Cs2CdHgCl6 (Fm-3m)

Cs2CdHgCl6 was modelled from CsCdCl3 (Pm-3m) by replacing 50% of the Cd by Hg in an ordered pattern.

The geometry is from PBEsol (VASP, 450 eV cutoff) under symmetry constraints. Single-point runs followed with the hybrid HSE06@PBE (GPAW). Values from the machine-learned potential PET-OMat-S and TPSS (VASP) follow a separate relaxation.

Computing times, on virtual CPUs of a shared server
Method | k-points | One run
PBEsol (VASP) | 5×5×5 | not given
TPSS (VASP) | 5×5×5 | not given
HSE06@PBE (GPAW) | 3×3×3 | 2.4 min on 4 CPUs
PET-OMat-S | n/a | under 1 s on 1 CPU
One run is the wall time to compute the 10-atom cell from scratch, at fixed geometry with those k-points, plus any analysis of its bands, orbitals and charges, which differs between methods.

A machine-learned potential finds that this structure, once disturbed, distorts and gains at least 7 meV per atom. Spin-orbit coupling is left out of the properties listed below, though the crystal holds Hg.

The crystal is cubic (Fm-3m). Its primitive cell in extended XYZ format, in Å:
10
Lattice="5.244 0 5.244 0 5.244 5.244 -5.244 0 5.244" pbc="T T T"
Cl 5.223 2.622 7.866
Cl 0.021 2.622 7.866
Cl 2.622 2.622 10.467
Cl 2.622 2.622 5.265
Cl 2.622 5.223 7.866
Cl 2.622 0.021 7.866
Hg -2.622 2.622 7.866
Cd 2.622 2.622 7.866
Cs 0 0 0
Cs 0 0 5.244

Cd has 6 Cl at 2.60 Å; Hg has 6 Cl at 2.64 Å.

Method | Band gap (eV) | Formation energy (eV/atom) | Volume per atom (Å³) | Harmonic-mean electron mass (m_e)
PBEsol | 0.38 | −1.377 | 28.84 | 0.182
HSE06@PBE | 1.74 | n/a | n/a | n/a
PET-OMat-S | n/a | −1.488 | 30.95 | n/a
TPSS | 0.68 | −1.349 | 30.67 | 0.199

In PBEsol the gap is direct in this ordered cell; the valence edge is mainly Cl p; the conduction edge is mainly Hg s and Cd s. In GPAW, PBEsol gives a band gap of 0.47 eV.

At 0 K, PBEsol finds it unstable, with imaginary vibration at the zone centre (down to 35i cm⁻¹).